Relaxed structures: SnGeTe2

Biaxial strain was applied to SnGeTe2 in the (11-20) plane. Positive strain is tensile. Indices refer to the conventional cell of the ordered crystal (R-3m). On the cubic axes of the simpler crystal in which Ge and Sn aren't told apart, (11-20) is of the type {110}. The atoms and the rest of the lattice relaxed, so that the only stress is the imposed one.

SnGeTe2 (R-3m), -2% biaxial strain in the (11-20) plane, relaxed in PBEsol:
{"group": "C2/m", "cell": {"a": 7.307, "b": 4.357, "c": 7.338, "beta": 109.39}, "sites": [["Ge", "2d", 0, 0.5, 0.5], ["Sn", "2a", 0, 0, 0], ["Te", "4i", 0.2438, 0, 0.7315]]}

SnGeTe2 (R-3m), -1% biaxial strain in the (11-20) plane, relaxed in PBEsol:
{"group": "C2/m", "cell": {"a": 7.381, "b": 4.33, "c": 7.413, "beta": 109.39}, "sites": [["Ge", "2d", 0, 0.5, 0.5], ["Sn", "2a", 0, 0, 0], ["Te", "4i", 0.2438, 0, 0.7314]]}

SnGeTe2 (R-3m), +1% biaxial strain in the (11-20) plane, relaxed in PBEsol:
{"group": "C2/m", "cell": {"a": 7.53, "b": 4.281, "c": 7.562, "beta": 109.39}, "sites": [["Ge", "2d", 0, 0.5, 0.5], ["Sn", "2a", 0, 0, 0], ["Te", "4i", 0.2438, 0, 0.7314]]}

SnGeTe2 (R-3m), +2% biaxial strain in the (11-20) plane, relaxed in PBEsol:
{"group": "C2/m", "cell": {"a": 7.605, "b": 4.255, "c": 7.637, "beta": 109.39}, "sites": [["Ge", "2d", 0, 0.5, 0.5], ["Sn", "2a", 0, 0, 0], ["Te", "4i", 0.2438, 0, 0.7314]]}

SnGeTe2 (R-3m), +2% biaxial strain in the (11-20) plane, other dimensions held, relaxed in PBEsol:
{"group": "C2/m", "cell": {"a": 7.605, "b": 4.305, "c": 7.637, "beta": 109.39}, "sites": [["Ge", "2d", 0, 0.5, 0.5], ["Sn", "2a", 0, 0, 0], ["Te", "4i", 0.2438, 0, 0.7314]]}
